Relaxed structures: W2Mo5CrN8

A uniaxial stress strained W2Mo5CrN8 along [010]. Positive strain is tensile. Indices refer to the conventional cell of the ordered crystal (Pm). The atoms and the rest of the lattice relaxed, so that the only stress is the imposed one.

W2Mo5CrN8 (Pm), -1% uniaxial strain along [010], relaxed in PBEsol (VASP):
{"group": "Pm", "cell": {"a": 4.907, "b": 2.792, "c": 11.236, "beta": 90.07}, "sites": [["Cr", "1b", 0.5085, 0.5, 0.4975], ["Mo", "1a", 0.0004, 0, 0.2533], ["Mo", "1a", 0.9983, 0, 0.4987], ["Mo", "1a", 0.999, 0, 0.0012], ["Mo", "1b", 0.4982, 0.5, 0.2559], ["Mo", "1b", 0.5015, 0.5, 0.7439], ["N", "1a", 0.3338, 0, 0.1314], ["N", "1a", 0.3376, 0, 0.3803], ["N", "1a", 0.665, 0, 0.6221], ["N", "1a", 0.6672, 0, 0.8687], ["N", "1b", 0.1678, 0.5, 0.868], ["N", "1b", 0.1684, 0.5, 0.6261], ["N", "1b", 0.8274, 0.5, 0.3751], ["N", "1b", 0.8288, 0.5, 0.1307], ["W", "1a", 0.9979, 0, 0.7467], ["W", "1b", 0.5, 0.5, 0.0004]]}

W2Mo5CrN8 (Pm), -2% uniaxial strain along [010], relaxed in PBEsol (VASP):
{"group": "Pm", "cell": {"a": 4.921, "b": 2.764, "c": 11.257, "beta": 90.1}, "sites": [["Cr", "1b", 0.5091, 0.5, 0.4975], ["Mo", "1a", 0.9984, 0, 0.4987], ["Mo", "1a", 0.9987, 0, 0.0011], ["Mo", "1a", 0.9997, 0, 0.2533], ["Mo", "1b", 0.4974, 0.5, 0.2559], ["Mo", "1b", 0.5022, 0.5, 0.7438], ["N", "1a", 0.3322, 0, 0.1314], ["N", "1a", 0.3364, 0, 0.3804], ["N", "1a", 0.6662, 0, 0.622], ["N", "1a", 0.6686, 0, 0.8686], ["N", "1b", 0.1692, 0.5, 0.8682], ["N", "1b", 0.1699, 0.5, 0.6261], ["N", "1b", 0.826, 0.5, 0.375], ["N", "1b", 0.8274, 0.5, 0.1307], ["W", "1a", 0.9985, 0, 0.7468], ["W", "1b", 0.5001, 0.5, 0.0004]]}

W2Mo5CrN8 (Pm), -3% uniaxial strain along [010], relaxed in PBEsol (VASP):
{"group": "Pm", "cell": {"a": 4.934, "b": 2.736, "c": 11.278, "beta": 90.13}, "sites": [["Cr", "1b", 0.5102, 0.5, 0.4975], ["Mo", "1a", 0.9984, 0, 0.4987], ["Mo", "1a", 0.9985, 0, 0.0011], ["Mo", "1a", 0.9989, 0, 0.2533], ["Mo", "1b", 0.4966, 0.5, 0.256], ["Mo", "1b", 0.5028, 0.5, 0.7438], ["N", "1a", 0.3306, 0, 0.1314], ["N", "1a", 0.3353, 0, 0.3807], ["N", "1a", 0.6673, 0, 0.6218], ["N", "1a", 0.6699, 0, 0.8686], ["N", "1b", 0.1706, 0.5, 0.8683], ["N", "1b", 0.1712, 0.5, 0.6261], ["N", "1b", 0.8247, 0.5, 0.3749], ["N", "1b", 0.8259, 0.5, 0.1307], ["W", "1a", 0.999, 0, 0.7468], ["W", "1b", 0.5001, 0.5, 0.0004]]}

W2Mo5CrN8 (Pm), -3% uniaxial strain along [010], other dimensions held, relaxed in PBEsol (VASP):
{"group": "Pm", "cell": {"a": 4.894, "b": 2.736, "c": 11.213, "beta": 90.04}, "sites": [["Cr", "1b", 0.5037, 0.5, 0.4985], ["Mo", "1a", 0.9995, 0, 0.2533], ["Mo", "1a", 0.9998, 0, 0.0011], ["Mo", "1a", 0.9999, 0, 0.4987], ["Mo", "1b", 0.4972, 0.5, 0.256], ["Mo", "1b", 0.5028, 0.5, 0.7439], ["N", "1a", 0.3316, 0, 0.1314], ["N", "1a", 0.3359, 0, 0.38], ["N", "1a", 0.6666, 0, 0.6212], ["N", "1a", 0.6697, 0, 0.8688], ["N", "1b", 0.1704, 0.5, 0.8683], ["N", "1b", 0.1718, 0.5, 0.6256], ["N", "1b", 0.8249, 0.5, 0.3754], ["N", "1b", 0.8272, 0.5, 0.1306], ["W", "1a", 0.9991, 0, 0.7466], ["W", "1b", 0.4999, 0.5, 0.0004]]}
